Relaxed structures: WMoN2

In WMoN2, every Mo atom was replaced by Al or Ru. Each began in the structure of WMoN2, and the atoms and the lattice relaxed within its symmetry.

WMoN2 (Pmm2), relaxed in RPBE (SIESTA):
{"group": "Pmm2", "cell": {"a": 2.885, "b": 2.892, "c": 5.01}, "sites": [["Mo", "1b", 0, 0.5, 0.0063], ["N", "1a", 0, 0, 0.6619], ["N", "1c", 0.5, 0, 0.1708], ["W", "1d", 0.5, 0.5, 0.4944]]}

WAlN2 (Pmm2), unstable to distortion according to a learned potential, relaxed in RPBE (SIESTA):
{"group": "Pmm2", "cell": {"a": 2.759, "b": 2.861, "c": 5.022}, "sites": [["Al", "1c", 0.5, 0, 0.9866], ["N", "1a", 0, 0, 0.3322], ["N", "1b", 0, 0.5, 0.8417], ["W", "1d", 0.5, 0.5, 0.5062]]}

WRuN2 (Pmm2), unstable to distortion according to a learned potential, relaxed in RPBE (SIESTA):
{"group": "Pmm2", "cell": {"a": 2.833, "b": 2.925, "c": 5.31}, "sites": [["N", "1a", 0, 0, 0.3759], ["N", "1b", 0, 0.5, 0.8352], ["Ru", "1c", 0.5, 0, 0.9367], ["W", "1d", 0.5, 0.5, 0.5189]]}
